Hexagonal DySH from first principles

This crystal was built from HoSeH (P-6m2) by replacing Se by S, then replacing Ho by Y, then replacing Y by Dy.

Structure relaxed by PBEsol in the program VASP. Also run on that structure: PBEsol+SOC (VASP). Relaxed separately: the machine-learned potential MACE-MPA-0.

Computing times, on virtual CPUs of a shared Intel Xeon server
Method | k-points | One run
PBEsol (VASP) | 12×12×10 | 3.3 min on 2 CPUs
PBEsol+SOC (VASP) | 12×12×10 | 20 min on 2 CPUs
r2SCAN (VASP) | 12×12×10 | 5.6 min on 2 CPUs
SCAN+rVV10 (VASP) | 12×12×10 | 13 min on 6 CPUs
HSE06 (VASP) | 12×12×10 | 29 min on 16 CPUs
MACE-MPA-0 | n/a | under 1 s on 1 CPU
One run is the wall time to compute the 3-atom cell from scratch, at fixed geometry with those k-points, plus any analysis of its bands, orbitals and charges, which differs between methods. HSE06 (VASP) takes its exact exchange from every second k-point along each axis.

The formation energy's elemental references include the S8 molecule. PBEsol: Without U the 4f levels lie too near the Fermi level. PBEsol+SOC: Without U the 4f levels lie too near the Fermi level; the spins' axis needn't be the easy one; such a functional's orbital moments tend to be too small, by 30 to 50% in metallic Fe and Co and several times over in CoO; the orbital moments and any gap depend on which of an open shell's states the run finds, which needn't be the lowest. The spins were started parallel, and another order may lie lower.

The crystal is hexagonal (P-6m2). Its primitive cell in extended XYZ format, in Å:
3
Lattice="3.6899 0 0 -1.845 3.1956 0 0 0 3.6597" pbc="T T T"
H 0 2.13 0
S 1.845 1.065 1.83
Dy 0 0 0

At 0 K, MACE-MPA-0 finds no imaginary vibration in a supercell of 24 atoms.

Property | Method and value
Formation energy (eV/atom) | PBEsol gives −1.561, MACE-MPA-0 gives −1.584
Spin moment per atom (μB) | PBEsol gives 1.66, PBEsol+SOC gives 1.63
Volume per atom (Å³) | PBEsol gives 14.38, MACE-MPA-0 gives 15.21
Bulk modulus (GPa) | MACE-MPA-0 gives 105

It has no band gap in PBEsol, and the states at the Fermi level are mainly Dy f.